Relaxed structures: Hg2SeTe

Films of Hg2SeTe with (110) faces were cut to different thicknesses. Each has the bulk's composition, and bare surfaces. The in-plane lattice was held at the bulk's, and all atoms relaxed.

The (110) surface of Hg2SeTe (I-42d), 4.5 Å film, relaxed in r2SCAN (VASP):
8
Lattice="7.8155 -0.0015 0 -2.5949 7.3721 0 0 0 15.3998" pbc="T T F"
Te -1.135 3.562 6.21
Se 1.52 7.232 6.471
Hg 6.348 1.019 7.318
Hg 1.106 4.772 7.354
Hg 5.014 4.771 8.046
Hg 2.44 1.02 8.082
Se -2.388 7.233 8.929
Te 2.773 3.561 9.19

The (110) surface of Hg2SeTe (I-42d), 4.5 Å film, relaxed in PBEsol (GPAW):
8
Lattice="7.7438 0 0 -2.5697 7.305 0 0 0 15.3998" pbc="T T F"
Te -1.121 3.53 6.22
Se 1.5 7.17 6.463
Hg 6.286 1.008 7.314
Hg 1.105 4.729 7.349
Hg 2.414 1.008 8.086
Hg 4.977 4.729 8.051
Se -2.372 7.17 8.936
Te 2.751 3.53 9.179

The (110) surface of Hg2SeTe (I-42d), 6.7 Å film, relaxed in r2SCAN (VASP):
12
Lattice="7.8155 -0.0015 0 -2.5949 7.3721 0 0 0 17.6378" pbc="T T F"
Te 6.491 3.671 6.262
Se 3.957 0.016 6.506
Hg 1.069 4.842 7.004
Hg 6.322 1.024 7.113
Hg 2.843 0.696 8.842
Te 2.766 3.575 8.819
Hg 5.508 4.458 8.796
Se -2.411 7.242 8.819
Hg 6.353 1.067 10.525
Hg 1.008 4.755 10.634
Se 6.519 3.632 11.132
Te 3.912 0.029 11.375

The (110) surface of Hg2SeTe (I-42d), 6.7 Å film, relaxed in PBEsol (GPAW):
12
Lattice="7.7438 0 0 -2.5697 7.305 0 0 0 17.6378" pbc="T T F"
Te 6.43 3.64 6.295
Se 3.917 0.018 6.506
Hg 1.066 4.795 7.024
Hg 6.26 1.012 7.13
Hg 2.807 0.693 8.829
Te 2.751 3.536 8.819
Hg 5.452 4.427 8.809
Se -2.379 7.17 8.819
Hg 6.297 1.064 10.508
Hg 1.004 4.708 10.613
Se 6.457 3.604 11.132
Te 3.874 0.031 11.343

The (110) surface of Hg2SeTe (I-42d), 9.0 Å film, relaxed in r2SCAN (VASP):
16
Lattice="7.8155 -0.0015 0 -2.5949 7.3721 0 0 0 19.8757" pbc="T T F"
Te -1.206 3.593 6.23
Se 1.491 7.274 6.356
Hg 1.101 4.813 7.217
Hg 6.3 1.022 7.304
Hg 2.525 0.878 8.202
Hg 5.176 4.731 8.301
Se -2.442 7.296 8.991
Te 2.731 3.561 9.056
Te 1.434 7.247 10.82
Se -1.144 3.61 10.885
Hg 6.474 1.045 11.575
Hg 1.228 4.564 11.674
Hg 5.002 4.708 12.572
Hg 2.399 1.127 12.659
Se 2.788 3.588 13.52
Te -2.503 7.279 13.645

The (110) surface of Hg2SeTe (I-42d), 9.0 Å film, relaxed in PBEsol (GPAW):
16
Lattice="7.7438 0 0 -2.5697 7.305 0 0 0 19.8757" pbc="T T F"
Te -1.246 3.596 6.304
Se 1.428 7.247 6.379
Hg 1.076 4.793 7.199
Hg 6.217 1.016 7.288
Hg 2.576 0.827 8.383
Hg 5.245 4.6 8.552
Te 2.686 3.552 9.04
Se -2.444 7.241 8.99
Te 1.401 7.205 10.835
Se -1.159 3.588 10.886
Hg 6.53 0.948 11.323
Hg 1.292 4.48 11.492
Hg 4.932 4.668 12.588
Hg 2.361 1.141 12.677
Se 2.713 3.594 13.496
Te -2.531 7.249 13.571
